Orthorhombic Ti5TaRu6 from first principles

The starting structure is a calculated one from the Alexandria database (agm006131482).

Method
Structure relaxed by r2SCAN in our DFT code. Also run on that structure: the hybrid HSE06 (our DFT code). Relaxed separately: PBEsol (our DFT code) and the machine-learned potential PET-OMat-S.

Computing times, on virtual CPUs of a shared AMD EPYC server
Method | k-points | One run
r2SCAN (our DFT code) | 8×8×8 | 2.8 min on 1 CPU
r2SCAN (VASP) | 8×8×8 | not given
PBEsol (our DFT code) | 8×8×8 | 1.9 min on 1 CPU
r2SCAN+SOC (our DFT code) | 8×8×8 | 2.9 min on 4 CPUs
HSE06 (our DFT code) | 8×8×8 | 1.8 min on 16 CPUs
HISS (our DFT code) | 8×8×8 | 85 s on 16 CPUs
PET-OMat-S | n/a | under 1 s on 1 CPU
One run is the wall time to compute the 12-atom cell from scratch, at fixed geometry with those k-points, plus any analysis of its bands, orbitals and charges, which differs between methods.

HSE06 tends to make a metal's bands too wide and its moments too large, so a GGA is often nearer to measurement. The density of states is a broadened average over interpolated bands, and can be 20% or more from the value at the Fermi level itself.

Structure
The crystal is orthorhombic (Immm). Its primitive cell in fractional coordinates:
a, b, c = 4.361, 6.163, 7.548 Å; α, β, γ = 65.91°, 73.21°, 90°
Ti 0 0 0
Ti 0.6681 0.6681 0.6639
Ti 0.3319 0.3319 0.3361
Ti 0.3328 0.8328 0.3344
Ti 0.6672 0.1672 0.6656
Ru 0.5 0.2482 0
Ru 0.5 0.7518 0
Ru 0.8329 0.5838 0.3342
Ru 0.1671 0.4162 0.6658
Ru 0.8329 0.082 0.3342
Ru 0.1671 0.918 0.6658
Ta 0 0.5 0

Properties
Formation energy (eV/atom): r2SCAN gives −0.785, PBEsol gives −0.695, PET-OMat-S gives −0.686
Volume per atom (Å³): r2SCAN gives 14.64, PBEsol gives 14.36, PET-OMat-S gives 14.87
Bulk modulus (GPa): PBEsol gives 242, PET-OMat-S gives 212
Density of states within 0.4 eV of E_F (states/eV per atom): r2SCAN gives 0.38, HSE06 gives 0.22, PBEsol gives 0.45
Shear modulus (GPa): PBEsol gives 118, PET-OMat-S gives 107
Debye temperature from elasticity (K): PBEsol gives 471, PET-OMat-S gives 452

It has no band gap in r2SCAN, and the states at the Fermi level are mainly Ti d and Ru d. It has none in HSE06 or HISS either.

Stability
At 0 K, PBEsol finds no imaginary vibration at the zone centre.